Relaxed structures: Pt2Pd4Ge2Si

In Pt2Pd4Ge2Si, every Pt atom was replaced by Co, Ni or Ir. Each began in the structure of Pt2Pd4Ge2Si, and the atoms and the lattice relaxed within its symmetry.

Co2Pd4Ge2Si (Pm), held on the lattice of Pt2Pd4Ge2Si, spin-polarized, relaxed in PBE (Quantum ESPRESSO):
{"group": "Pm", "cell": {"a": 6.597, "b": 3.597, "c": 6.631, "beta": 119.06}, "sites": [["Co", "1a", 0.7309, 0, 0.9848], ["Co", "1b", 0.569, 0.5, 0.6553], ["Ge", "1a", 0.6803, 0, 0.3152], ["Ge", "1b", 0.9787, 0.5, 0.9946], ["Pd", "1a", 0.2894, 0, 0.2759], ["Pd", "1a", 0.991, 0, 0.7287], ["Pd", "1b", 0.0209, 0.5, 0.4014], ["Pd", "1b", 0.3933, 0.5, 0.9691], ["Si", "1a", 0.3466, 0, 0.6749]]}
